Relaxed structures: NbRhCoGa

In NbRhCoGa, one Ga atom in 8 was replaced by Zn or Sn. All runs used one cell of 32 atoms, in which the atoms and the lattice relaxed.

NbRhCoGa (F-43m), spin-polarized, relaxed in r2SCAN:
{"group": "F-43m", "cell": {"a": 6.1}, "sites": [["Co", "4d", 0.25, 0.25, 0.75], ["Ga", "4b", 0, 0, 0.5], ["Nb", "4a", 0, 0, 0], ["Rh", "4c", 0.25, 0.25, 0.25]]}

Zn substituting for Ga in NbRhCoGa (F-43m), 1 in 8, spin-polarized, relaxed in r2SCAN:
{"group": "F-43m", "cell": {"a": 12.19}, "sites": [["Co", "16e", 0.125, 0.125, 0.625], ["Co", "16e", 0.1254, 0.1254, 0.1254], ["Ga", "4c", 0.25, 0.25, 0.25], ["Ga", "24f", 0, 0, 0.2502], ["Nb", "4a", 0, 0, 0], ["Nb", "4b", 0, 0, 0.5], ["Nb", "24g", 0.0009, 0.25, 0.75], ["Rh", "16e", 0.1242, 0.1242, 0.8758], ["Rh", "16e", 0.125, 0.125, 0.375], ["Zn", "4d", 0.25, 0.25, 0.75]]}

Zn substituting for Ga in NbRhCoGa (F-43m), 1 in 8, spin-polarized, relaxed in PBEsol:
{"group": "F-43m", "cell": {"a": 12.097}, "sites": [["Co", "16e", 0.1246, 0.1246, 0.6246], ["Co", "16e", 0.1255, 0.1255, 0.1255], ["Ga", "4c", 0.25, 0.25, 0.25], ["Ga", "24f", 0, 0, 0.2502], ["Nb", "4a", 0, 0, 0], ["Nb", "4b", 0, 0, 0.5], ["Nb", "24g", 0.0011, 0.25, 0.75], ["Rh", "16e", 0.1243, 0.1243, 0.8757], ["Rh", "16e", 0.1252, 0.1252, 0.3748], ["Zn", "4d", 0.25, 0.25, 0.75]]}

Sn substituting for Ga in NbRhCoGa (F-43m), 1 in 8, spin-polarized, relaxed in r2SCAN:
{"group": "F-43m", "cell": {"a": 12.257}, "sites": [["Co", "16e", 0.1225, 0.1225, 0.6225], ["Co", "16e", 0.1253, 0.1253, 0.1253], ["Ga", "4c", 0.25, 0.25, 0.25], ["Ga", "24f", 0, 0, 0.2503], ["Nb", "4a", 0, 0, 0], ["Nb", "4b", 0, 0, 0.5], ["Nb", "24g", 0.0021, 0.25, 0.25], ["Rh", "16e", 0.1229, 0.1229, 0.8771], ["Rh", "16e", 0.1253, 0.1253, 0.3747], ["Sn", "4d", 0.25, 0.25, 0.75]]}

Sn substituting for Ga in NbRhCoGa (F-43m), 1 in 8, spin-polarized, relaxed in PBEsol:
{"group": "F-43m", "cell": {"a": 12.16}, "sites": [["Co", "16e", 0.1222, 0.1222, 0.6222], ["Co", "16e", 0.1257, 0.1257, 0.1257], ["Ga", "4c", 0.25, 0.25, 0.25], ["Ga", "24f", 0, 0, 0.2505], ["Nb", "4a", 0, 0, 0], ["Nb", "4b", 0, 0, 0.5], ["Nb", "24g", 0.0017, 0.25, 0.25], ["Rh", "16e", 0.1224, 0.1224, 0.8776], ["Rh", "16e", 0.1255, 0.1255, 0.3745], ["Sn", "4d", 0.25, 0.25, 0.75]]}
